Pd3Nb2Te8 (Pbam)

This crystal was built from Pd3Nb2Se8 (Pbam) by replacing Se by Te.

Method
Our DFT code relaxed the cell in PBE, with our DFT code's soft PAW datasets, plane waves to 420 eV, Gaussian smearing of 0.02 eV. That geometry also served for the hybrid PBE0@PBE (GPAW). A copy was also relaxed with the machine-learned potential PET-OMat-S and r2SCAN (our DFT code).

Computing times, on virtual CPUs of a shared Intel Xeon (Granite Rapids) server
Method | k-points | One run
PBE (our DFT code) | 2×1×6 | 2 min on 4 CPUs
r2SCAN (our DFT code) | 2×1×6 | 62 s on 6 CPUs
PBE0@PBE (GPAW) | 1×1×3 | not given
PET-OMat-S | n/a | under 1 s on 1 CPU
One run is the wall time to compute the 26-atom cell from scratch, at fixed geometry with those k-points, plus any analysis of its bands, orbitals and charges, which differs between methods.

Spin-orbit coupling is left out of the properties listed below, though the crystal holds Te.

Structure
The crystal is orthorhombic, Pbam (No. 55), with a = 11.801 Å, b = 16.535 Å, c = 3.847 Å. Its sites are Te 4g (0.2229, 0.0028, 0), 4g (0.0226, 0.1584, 0), 4h (0.2252, 0.2929, 1/2), 4h (0.4296, 0.1292, 1/2); Nb 4h (0.1945, 0.1273, 1/2); Pd 2a (0, 0, 0), 4g (0.3517, 0.2259, 0).

Properties
Property | Method and value
Band gap (eV) | PBE gives 0.19, PBE0@PBE gives 1.24, r2SCAN gives 0.27
Formation energy (eV/atom) | PBE gives −0.422, PET-OMat-S gives −0.436, r2SCAN gives −0.486
Volume per atom (Å³) | PBE gives 28.87, PET-OMat-S gives 28.63, r2SCAN gives 28.24
Highest TO phonon at Γ (cm⁻¹) | PBE gives 237, PET-OMat-S gives 234

Stability
At 0 K, PBE finds no imaginary vibration at the zone centre, though PET-OMat-S finds a vibration that is very soft or unstable.